Computed properties of TaAg2Al2Ge (I4/mmm)

This crystal was built from TaNi2Al3 (P4/mmm) by replacing 33.3% of the Al by Ge in an ordered pattern, then replacing Ni by Ag.

How was it computed?
r2SCAN: meta-GGA DFT (our DFT code), gave the structure
HSE06: hybrid DFT (our DFT code), relaxed for itself
PBEsol: plane-wave DFT (our DFT code), relaxed for itself

Computing times, on virtual CPUs of a shared AMD EPYC server
Method | k-points | One run
r2SCAN (our DFT code) | 7×7×7 | 76 s on 1 CPU
r2SCAN (VASP) | 7×7×7 | not given
PBEsol (our DFT code) | 7×7×7 | 50 s on 1 CPU
MS0 (VASP) | 7×7×7 | not given
r2SCAN (our DFT code, second run) | 7×7×7 | 85 s on 4 CPUs
HISS+SOC (our DFT code) | 7×7×7 | 6.6 min on 16 CPUs
HSE06 (our DFT code) | 7×7×7 | 75 s on 12 CPUs
One run is the wall time to compute the 12-atom cell from scratch, at fixed geometry with those k-points, plus any analysis of its bands, orbitals and charges, which differs between methods.

The cell's proportions changed by 27% as it relaxed. A machine-learned potential finds that this structure, once disturbed, distorts and gains at least 52 meV per atom. HSE06 tends to make a metal's bands too wide and its moments too large, so a GGA is often nearer to measurement. The density of states is a broadened average over interpolated bands, and can be 20% or more from the value at the Fermi level itself.

Where are the atoms?
The crystal is tetragonal (I4/mmm). Its primitive cell in POSCAR format:
TaAg2Al2Ge
1.0
-2.8096 2.8096 0
-2.8096 -2.8096 0
2.8096 0 12.8506
Al Ge Ag Ta
4 2 4 2
Direct
0.25 0.75 0.5
0.75 0.25 0.5
0.584 0.084 0.168
0.916 0.416 0.832
0.0772 0.5772 0.1544
0.4228 0.9228 0.8456
0.1716 0.1716 0.3432
0.6716 0.6716 0.3432
0.3284 0.3284 0.6568
0.8284 0.8284 0.6568
0 0 0
0.5 0.5 0

What does the calculation predict?
Property | Method and value
Formation energy (eV/atom) | r2SCAN gives 0.027, HSE06 gives −0.008, PBEsol gives −0.029
Volume per atom (Å³) | r2SCAN gives 16.91, HSE06 gives 17.08, PBEsol gives 16.54
Density of states within 0.4 eV of E_F (states/eV per atom) | r2SCAN gives 0.34, HSE06 gives 0.29, PBEsol gives 0.39
Highest phonon at Γ (cm⁻¹) | HSE06 gives 272, PBEsol gives 285

It has no band gap in r2SCAN. It has none in HISS+SOC or HSE06 either.

What is known of its stability?
At 0 K, PBEsol finds it unstable against strain. In r2SCAN it is unstable against its elements.